Relaxed structures: GaAlSb2

One point defect at a time was put into GaAlSb2: Al vacancy (site 2 of 2); Sb vacancy (next to 4 Al); Cu interstitial. The perfect cell has 32 atoms. Its lattice was held, and the atoms relaxed.

GaAlSb2 (R3m), relaxed in r2SCAN (our DFT code):
{"group": "R3m", "cell": {"a": 4.355, "c": 42.607}, "sites": [["Al", "3a", 0, 0, 0.0002], ["Al", "3a", 0, 0, 0.2497], ["Ga", "3a", 0, 0, 0.4997], ["Ga", "3a", 0, 0, 0.7503], ["Sb", "3a", 0, 0, 0.0629], ["Sb", "3a", 0, 0, 0.3125], ["Sb", "3a", 0, 0, 0.5622], ["Sb", "3a", 0, 0, 0.8125]]}

GaAlSb2 (R3m), relaxed in LDA (CP2K):
{"group": "R3m", "cell": {"a": 4.302, "c": 42.063}, "sites": [["Al", "3a", 0, 0, 0.0002], ["Al", "3a", 0, 0, 0.2497], ["Ga", "3a", 0, 0, 0.4997], ["Ga", "3a", 0, 0, 0.7503], ["Sb", "3a", 0, 0, 0.0629], ["Sb", "3a", 0, 0, 0.3125], ["Sb", "3a", 0, 0, 0.5622], ["Sb", "3a", 0, 0, 0.8125]]}

A neutral Al vacancy (site 2 of 2) in GaAlSb2 (R3m), 32-atom cell, relaxed in r2SCAN (our DFT code):
{"group": "R3m", "cell": {"a": 8.71, "c": 42.607}, "sites": [["Al", "3a", 0, 0, 0.0005], ["Al", "9b", 0.0036, 0.5018, 0.7508], ["Al", "9b", 0.1704, 0.3409, 0.3345], ["Ga", "3a", 0, 0, 0.2497], ["Ga", "3a", 0, 0, 0.4998], ["Ga", "9b", 0.0016, 0.5008, 0.4983], ["Ga", "9b", 0.1667, 0.3334, 0.583], ["Sb", "3a", 0, 0, 0.1867], ["Sb", "3a", 0, 0, 0.4374], ["Sb", "3a", 0, 0, 0.6923], ["Sb", "3a", 0, 0, 0.9374], ["Sb", "9b", 0.0192, 0.5096, 0.4362], ["Sb", "9b", 0.1669, 0.3339, 0.5206], ["Sb", "9b", 0.1673, 0.3345, 0.021], ["Sb", "9b", 0.1673, 0.3347, 0.2709]]}

A neutral Al vacancy (site 2 of 2) in GaAlSb2 (R3m), 32-atom cell, relaxed in PBEsol (our DFT code):
{"group": "R3m", "cell": {"a": 8.682, "c": 42.442}, "sites": [["Al", "3a", 0, 0, 0.0007], ["Al", "9b", 0.0072, 0.5036, 0.7512], ["Al", "9b", 0.1727, 0.3454, 0.3349], ["Ga", "3a", 0, 0, 0.2494], ["Ga", "3a", 0, 0, 0.4994], ["Ga", "9b", 0.0001, 0.5001, 0.2496], ["Ga", "9b", 0.0021, 0.501, 0.4974], ["Sb", "3a", 0, 0, 0.1861], ["Sb", "3a", 0, 0, 0.437], ["Sb", "3a", 0, 0, 0.6961], ["Sb", "3a", 0, 0, 0.9374], ["Sb", "9b", 0.0325, 0.5162, 0.4351], ["Sb", "9b", 0.1672, 0.3343, 0.5204], ["Sb", "9b", 0.1673, 0.3347, 0.2712], ["Sb", "9b", 0.1677, 0.3355, 0.0212]]}

A neutral Al vacancy (site 2 of 2) in GaAlSb2 (R3m), 32-atom cell, relaxed in LDA (CP2K):
{"group": "R3m", "cell": {"a": 8.604, "c": 42.063}, "sites": [["Al", "3a", 0, 0, 0.0007], ["Al", "9b", 0.0063, 0.5032, 0.7511], ["Al", "9b", 0.1721, 0.3442, 0.3348], ["Ga", "3a", 0, 0, 0.2494], ["Ga", "3a", 0, 0, 0.4995], ["Ga", "9b", 0.0001, 0.5001, 0.2496], ["Ga", "9b", 0.002, 0.501, 0.4976], ["Sb", "3a", 0, 0, 0.1862], ["Sb", "3a", 0, 0, 0.437], ["Sb", "3a", 0, 0, 0.6953], ["Sb", "3a", 0, 0, 0.9375], ["Sb", "9b", 0.0304, 0.5152, 0.4353], ["Sb", "9b", 0.1671, 0.3342, 0.5205], ["Sb", "9b", 0.1673, 0.3346, 0.2712], ["Sb", "9b", 0.1676, 0.3352, 0.0212]]}

A neutral Sb vacancy (next to 4 Al) in GaAlSb2 (R3m), 32-atom cell, relaxed in r2SCAN (our DFT code):
31
Lattice="-4.3551 7.5433 0 -4.3551 -7.5433 0 0 5.0289 14.2024" pbc="T T T"
Al -8.683 -0.018 0.012
Al -2.593 -3.534 0.162
Sb -4.389 0.072 2.508
Sb -2.259 3.762 2.508
Sb -4.396 7.565 2.68
Sb -6.576 3.795 2.755
Ga -4.459 -2.456 3.521
Ga -2.237 1.289 3.532
Ga -6.55 1.236 3.555
Ga -4.348 5.052 3.555
Sb -6.522 1.247 6.223
Sb -2.177 1.255 6.205
Sb -4.343 5.022 6.223
Sb -4.36 -2.514 6.295
Ga -4.343 2.505 7.107
Ga -6.489 6.303 7.161
Ga -2.195 6.294 7.163
Ga -4.35 10.008 7.161
Sb -4.339 2.503 9.764
Sb -2.13 6.256 9.849
Sb -6.34 6.327 9.878
Sb -4.296 9.867 9.878
Al -4.254 -0.033 10.6
Al -2.101 3.698 10.6
Al -6.544 3.776 10.622
Al -4.155 7.426 11.253
Sb -4.433 -0.027 13.276
Sb -6.521 3.763 13.289
Sb -2.195 3.85 13.276
Al -4.393 5.31 13.932
Al -2.441 8.689 13.932

A neutral Sb vacancy (next to 4 Al) in GaAlSb2 (R3m), 32-atom cell, relaxed in PBEsol (our DFT code):
31
Lattice="-4.3412 7.5192 0 -4.3412 -7.5192 0 0 5.0128 14.1472" pbc="T T T"
Al -2.606 -3.51 0.164
Sb -4.376 0.086 2.43
Sb -2.264 3.744 2.43
Sb -4.389 7.545 2.659
Sb -6.563 3.787 2.759
Ga -4.472 -2.433 3.483
Ga -6.522 1.224 3.529
Ga -2.245 1.294 3.498
Ga -4.323 5.033 3.529
Sb -6.499 1.241 6.193
Sb -2.166 1.249 6.165
Sb -4.326 5.005 6.193
Sb -4.349 -2.504 6.263
Ga -4.324 2.494 7.099
Ga -6.464 6.283 7.162
Ga -2.192 6.276 7.175
Ga -4.334 9.973 7.162
Sb -4.325 2.495 9.74
Sb -2.131 6.241 9.85
Sb -6.256 6.326 9.864
Sb -4.267 9.77 9.864
Al -4.213 -0.049 10.563
Al -2.066 3.67 10.563
Al -6.538 3.773 10.588
Al -4.093 7.374 11.416
Sb -4.443 -0.027 13.227
Sb -6.469 3.733 13.247
Sb -2.2 3.858 13.227
Al -4.388 5.404 13.778
Al -2.535 8.615 13.778
Al -8.636 4.984 14.137

A neutral Sb vacancy (next to 4 Al) in GaAlSb2 (R3m), 32-atom cell, relaxed in LDA (CP2K):
31
Lattice="-4.3022 7.4516 0 -4.3022 -7.4516 0 0 4.9677 14.0209" pbc="T T T"
Al -8.573 -0.02 0.003
Al -2.546 -3.5 0.153
Sb -4.338 0.079 2.456
Sb -2.239 3.715 2.456
Sb -4.35 7.477 2.641
Sb -6.497 3.749 2.724
Ga -4.413 -2.422 3.46
Ga -6.474 1.219 3.505
Ga -2.217 1.278 3.482
Ga -4.295 4.994 3.505
Sb -6.44 1.232 6.143
Sb -2.149 1.239 6.123
Sb -4.289 4.958 6.143
Sb -4.307 -2.483 6.214
Ga -4.289 2.474 7.024
Ga -6.407 6.227 7.074
Ga -2.173 6.22 7.078
Ga -4.296 9.884 7.074
Sb -4.287 2.473 9.65
Sb -2.102 6.179 9.734
Sb -6.237 6.256 9.761
Sb -4.236 9.722 9.761
Al -4.191 -0.039 10.463
Al -2.063 3.646 10.463
Al -6.471 3.734 10.49
Al -4.086 7.325 11.178
Sb -4.395 -0.025 13.106
Sb -6.431 3.711 13.125
Sb -2.177 3.815 13.106
Al -4.34 5.297 13.729
Al -2.457 8.559 13.729

A neutral Cu interstitial in GaAlSb2 (R3m), 32-atom cell, relaxed in r2SCAN (our DFT code):
33
Lattice="-4.3551 7.5433 0 -4.3551 -7.5433 0 0 5.0289 14.2024" pbc="T T T"
Al -2.28 -3.828 0.037
Al -4.377 -0.01 0.042
Al -2.194 3.784 0.044
Al -4.355 7.527 0.044
Sb -4.35 0.006 2.711
Sb -6.56 3.759 2.694
Sb -2.189 3.774 2.705
Sb -4.362 7.537 2.705
Ga -4.369 -2.514 3.573
Ga -6.542 1.25 3.573
Ga -2.174 1.263 3.578
Ga -4.38 5.018 3.552
Sb -4.369 -2.523 6.223
Sb -6.55 1.254 6.223
Sb -2.18 1.259 6.229
Sb -4.405 5.003 6.206
Ga -2.222 6.264 6.997
Ga -2.202 -1.254 7.069
Ga -4.367 2.496 7.069
Ga -0.006 2.514 7.085
Sb -4.347 2.512 9.735
Sb -6.533 6.298 9.735
Sb -2.16 6.299 9.693
Sb -4.31 10.087 9.754
Al -4.35 0.006 10.624
Al -2.166 3.751 10.612
Al -4.37 7.568 10.612
Al -6.482 3.804 10.657
Cu -3.538 5.504 11.874
Sb -4.426 -0.038 13.298
Sb -2.158 3.721 13.344
Sb -6.54 3.771 13.329
Sb -4.391 7.59 13.344

A neutral Cu interstitial in GaAlSb2 (R3m), 32-atom cell, relaxed in PBEsol (our DFT code):
33
Lattice="-4.3412 7.5192 0 -4.3412 -7.5192 0 0 5.0128 14.1472" pbc="T T T"
Al -2.257 -3.806 0.02
Al -0.022 -0.012 0.042
Al -2.195 3.751 0.042
Al -4.372 -0.015 0.061
Sb -4.329 0.01 2.722
Sb -6.53 3.752 2.677
Sb -2.179 3.762 2.697
Sb -4.346 7.515 2.697
Ga -4.36 5.005 3.539
Ga -4.349 -2.507 3.557
Ga -6.519 1.252 3.557
Ga -2.155 1.265 3.575
Sb -4.356 -2.511 6.201
Sb -6.526 1.247 6.201
Sb -2.157 1.264 6.216
Sb -4.386 4.99 6.184
Ga -2.194 -1.245 7.033
Ga -4.348 2.487 7.033
Ga -2.213 6.245 6.989
Ga -8.672 2.515 7.08
Sb -4.3 2.494 9.69
Sb -6.505 6.312 9.69
Sb -2.175 6.267 9.669
Sb -4.218 10.1 9.735
Al -4.353 -0.004 10.586
Al -2.124 3.728 10.567
Al -6.363 3.849 10.65
Al -4.348 7.58 10.567
Cu -3.783 5.338 11.714
Sb -4.406 -0.034 13.249
Sb -2.179 3.727 13.276
Sb -6.531 3.752 13.302
Sb -4.376 7.533 13.276

A neutral Cu interstitial in GaAlSb2 (R3m), 32-atom cell, relaxed in LDA (CP2K):
33
Lattice="-4.3022 7.4516 0 -4.3022 -7.4516 0 0 4.9677 14.0209" pbc="T T T"
Al -2.193 -3.747 0.021
Al -4.328 -0.012 0.024
Al -0.025 -0.002 0.034
Al -2.168 3.71 0.034
Sb -4.289 0.011 2.669
Sb -6.462 3.724 2.652
Sb -2.154 3.728 2.663
Sb -4.304 7.452 2.663
Ga -4.305 -2.478 3.525
Ga -6.452 1.241 3.525
Ga -2.139 1.252 3.543
Ga -4.311 4.966 3.516
Sb -4.306 -2.485 6.142
Sb -6.459 1.243 6.142
Sb -4.32 4.961 6.135
Sb -2.13 1.257 6.157
Ga -2.161 -1.231 6.986
Ga -8.586 2.497 7.035
Ga -4.3 2.474 6.986
Ga -2.166 6.204 6.971
Sb -4.254 2.47 9.617
Sb -2.15 6.213 9.613
Sb -6.444 6.263 9.617
Sb -4.18 10.009 9.661
Al -4.309 -0.001 10.514
Al -2.101 3.707 10.487
Al -4.296 7.508 10.487
Al -6.299 3.818 10.563
Cu -4.027 5.129 11.469
Sb -4.333 -0.015 13.151
Sb -6.482 3.712 13.191
Sb -2.161 3.708 13.151
Sb -4.325 7.457 13.151
